Relaxed structures: AgGaSn2

The amount of Ge in AgGaSn2 was varied, by putting it in place of one Sn atom in cells of 40, 16 and 8 atoms. In each cell the atoms and the lattice relaxed.

AgGaSn2 (P4/mmm), relaxed in r2SCAN:
{"group": "P4/mmm", "cell": {"a": 3.263, "c": 8.409}, "sites": [["Ag", "1a", 0, 0, 0], ["Ga", "1b", 0, 0, 0.5], ["Sn", "2h", 0.5, 0.5, 0.241]]}

AgGaSn2 (P4/mmm), relaxed in PBEsol:
{"group": "P4/mmm", "cell": {"a": 3.248, "c": 8.245}, "sites": [["Ag", "1a", 0, 0, 0], ["Ga", "1b", 0, 0, 0.5], ["Sn", "2h", 0.5, 0.5, 0.2388]]}

AgGaSn2 (P4/mmm), relaxed in HSE06:
{"group": "P4/mmm", "cell": {"a": 3.313, "c": 8.194}, "sites": [["Ag", "1a", 0, 0, 0], ["Ga", "1b", 0, 0, 0.5], ["Sn", "2h", 0.5, 0.5, 0.2446]]}

AgGaSn2 (P4/mmm), relaxed in HISS:
{"group": "P4/mmm", "cell": {"a": 3.303, "c": 8.169}, "sites": [["Ag", "1a", 0, 0, 0], ["Ga", "1b", 0, 0, 0.5], ["Sn", "2h", 0.5, 0.5, 0.2453]]}

Ge substituting for Sn in AgGaSn2 (P4/mmm), 5% Ge, relaxed in r2SCAN:
{"group": "I4", "cell": {"a": 10.296, "c": 16.652}, "sites": [["Ag", "4b", 0, 0.5, 0.1013], ["Ag", "8c", 0.0945, 0.8089, 0.0998], ["Ag", "8c", 0.0988, 0.7964, 0.6022], ["Ga", "4b", 0, 0.5, 0.3489], ["Ga", "8c", 0.0913, 0.8126, 0.3483], ["Ga", "8c", 0.1014, 0.7919, 0.8486], ["Ge", "2a", 0, 0, 0.2182], ["Sn", "2a", 0, 0, 0.4849], ["Sn", "2a", 0, 0, 0.7244], ["Sn", "2a", 0, 0, 0.9711], ["Sn", "8c", 0.0977, 0.2933, 0.2207], ["Sn", "8c", 0.1013, 0.3018, 0.4814], ["Sn", "8c", 0.1017, 0.3006, 0.7221], ["Sn", "8c", 0.1024, 0.2999, 0.9771]]}

Ge substituting for Sn in AgGaSn2 (P4/mmm), 5% Ge, relaxed in PBEsol:
{"group": "I4", "cell": {"a": 10.24, "c": 16.367}, "sites": [["Ag", "4b", 0, 0.5, 0.101], ["Ag", "8c", 0.0955, 0.8087, 0.1004], ["Ag", "8c", 0.0998, 0.7965, 0.6017], ["Ga", "4b", 0, 0.5, 0.3489], ["Ga", "8c", 0.094, 0.8092, 0.3488], ["Ga", "8c", 0.1023, 0.7953, 0.8485], ["Ge", "2a", 0, 0, 0.2182], ["Sn", "2a", 0, 0, 0.4851], ["Sn", "2a", 0, 0, 0.7217], ["Sn", "2a", 0, 0, 0.9739], ["Sn", "8c", 0.0978, 0.2938, 0.2198], ["Sn", "8c", 0.1007, 0.3011, 0.7203], ["Sn", "8c", 0.101, 0.3002, 0.9786], ["Sn", "8c", 0.1016, 0.3011, 0.4822]]}

Ge substituting for Sn in AgGaSn2 (P4/mmm), 5% Ge, relaxed in HSE06:
{"group": "I4", "cell": {"a": 10.322, "c": 16.729}, "sites": [["Ag", "4b", 0, 0.5, 0.101], ["Ag", "8c", 0.0955, 0.8076, 0.1006], ["Ag", "8c", 0.0995, 0.7972, 0.6015], ["Ga", "4b", 0, 0.5, 0.3487], ["Ga", "8c", 0.0938, 0.8078, 0.3485], ["Ga", "8c", 0.1021, 0.7961, 0.8487], ["Ge", "2a", 0, 0, 0.2207], ["Sn", "2a", 0, 0, 0.4827], ["Sn", "2a", 0, 0, 0.7226], ["Sn", "2a", 0, 0, 0.9741], ["Sn", "8c", 0.0985, 0.2932, 0.2208], ["Sn", "8c", 0.1002, 0.3011, 0.7213], ["Sn", "8c", 0.1011, 0.3, 0.9779], ["Sn", "8c", 0.1013, 0.301, 0.4808]]}

Ge substituting for Sn in AgGaSn2 (P4/mmm), 5% Ge, relaxed in HISS:
{"group": "I4", "cell": {"a": 10.278, "c": 16.732}, "sites": [["Ag", "4b", 0, 0.5, 0.101], ["Ag", "8c", 0.0958, 0.8068, 0.1006], ["Ag", "8c", 0.0996, 0.7975, 0.6014], ["Ga", "4b", 0, 0.5, 0.3487], ["Ga", "8c", 0.0935, 0.8072, 0.3484], ["Ga", "8c", 0.1023, 0.7963, 0.8488], ["Ge", "2a", 0, 0, 0.2215], ["Sn", "2a", 0, 0, 0.4818], ["Sn", "2a", 0, 0, 0.723], ["Sn", "2a", 0, 0, 0.9741], ["Sn", "8c", 0.0987, 0.2931, 0.2214], ["Sn", "8c", 0.0999, 0.3011, 0.7219], ["Sn", "8c", 0.1011, 0.3, 0.9774], ["Sn", "8c", 0.1012, 0.3011, 0.4801]]}

Ge substituting for Sn in AgGaSn2 (P4/mmm), 12.5% Ge, relaxed in r2SCAN:
{"group": "I4mm", "cell": {"a": 6.57, "c": 16.163}, "sites": [["Ag", "8c", 0.2296, 0.2296, 0.2517], ["Ga", "8c", 0.2197, 0.2197, 0.4971], ["Ge", "2a", 0, 0, 0.3659], ["Sn", "2a", 0, 0, 0.1024], ["Sn", "2a", 0, 0, 0.6495], ["Sn", "2a", 0, 0, 0.8829], ["Sn", "4b", 0, 0.5, 0.1299], ["Sn", "4b", 0, 0.5, 0.3722]]}

Ge substituting for Sn in AgGaSn2 (P4/mmm), 12.5% Ge, relaxed in PBEsol:
{"group": "I4mm", "cell": {"a": 6.534, "c": 15.868}, "sites": [["Ag", "8c", 0.2287, 0.2287, 0.252], ["Ga", "8c", 0.2263, 0.2263, 0.4972], ["Ge", "2a", 0, 0, 0.3682], ["Sn", "2a", 0, 0, 0.1084], ["Sn", "2a", 0, 0, 0.6489], ["Sn", "2a", 0, 0, 0.8753], ["Sn", "4b", 0, 0.5, 0.1309], ["Sn", "4b", 0, 0.5, 0.3704]]}

Ge substituting for Sn in AgGaSn2 (P4/mmm), 12.5% Ge, relaxed in HSE06:
{"group": "I4mm", "cell": {"a": 6.585, "c": 16.211}, "sites": [["Ag", "8c", 0.2335, 0.2335, 0.2523], ["Ga", "8c", 0.227, 0.227, 0.4966], ["Ge", "2a", 0, 0, 0.3681], ["Sn", "2a", 0, 0, 0.1103], ["Sn", "2a", 0, 0, 0.6442], ["Sn", "2a", 0, 0, 0.8793], ["Sn", "4b", 0, 0.5, 0.1294], ["Sn", "4b", 0, 0.5, 0.3719]]}

Ge substituting for Sn in AgGaSn2 (P4/mmm), 12.5% Ge, relaxed in HISS:
{"group": "I4mm", "cell": {"a": 6.55, "c": 16.232}, "sites": [["Ag", "8c", 0.2358, 0.2358, 0.2524], ["Ga", "8c", 0.2276, 0.2276, 0.4963], ["Ge", "2a", 0, 0, 0.3691], ["Sn", "2a", 0, 0, 0.1116], ["Sn", "2a", 0, 0, 0.6416], ["Sn", "2a", 0, 0, 0.8805], ["Sn", "4b", 0, 0.5, 0.1283], ["Sn", "4b", 0, 0.5, 0.3728]]}

Ge substituting for Sn in AgGaSn2 (P4/mmm), 25% Ge, relaxed in r2SCAN:
8
Lattice="-3.1904 3.1904 0 -3.1904 -3.1904 0 3.1904 0 8.3867" pbc="T T T"
Ag -3.19 0 0.087
Ag 0 0 0.087
Ge -1.595 -1.595 2.021
Sn -1.595 1.595 2.05
Ga -3.19 0 4.092
Ga 0 0 4.092
Sn -1.595 -1.595 6.317
Sn -1.595 1.595 6.413

Ge substituting for Sn in AgGaSn2 (P4/mmm), 25% Ge, relaxed in PBEsol:
8
Lattice="-3.1759 3.1759 0 -3.1759 -3.1759 0 3.1759 0 8.2312" pbc="T T T"
Ag -3.176 0 0.083
Ag 0 0 0.083
Ge -1.588 -1.588 1.957
Sn -1.588 1.588 1.993
Ga -3.176 0 4.024
Ga 0 0 4.024
Sn -1.588 -1.588 6.23
Sn -1.588 1.588 6.3

Ge substituting for Sn in AgGaSn2 (P4/mmm), 25% Ge, relaxed in HSE06:
8
Lattice="-3.2013 3.2013 0 -3.2013 -3.2013 0 3.2013 0 8.4148" pbc="T T T"
Ag -3.201 0 0.083
Ag 0 0 0.083
Ge -1.601 -1.601 2.038
Sn -1.601 1.601 2.042
Ga -3.201 0 4.111
Ga 0 0 4.111
Sn -1.601 -1.601 6.358
Sn -1.601 1.601 6.419

Ge substituting for Sn in AgGaSn2 (P4/mmm), 25% Ge, relaxed in HISS:
8
Lattice="-3.1881 3.1881 0 -3.1881 -3.1881 0 3.1881 0 8.4146" pbc="T T T"
Ag -3.188 0 0.081
Ag 0 0 0.081
Ge -1.594 -1.594 2.054
Sn -1.594 1.594 2.05
Ga -3.188 0 4.111
Ga 0 0 4.111
Sn -1.594 -1.594 6.349
Sn -1.594 1.594 6.408
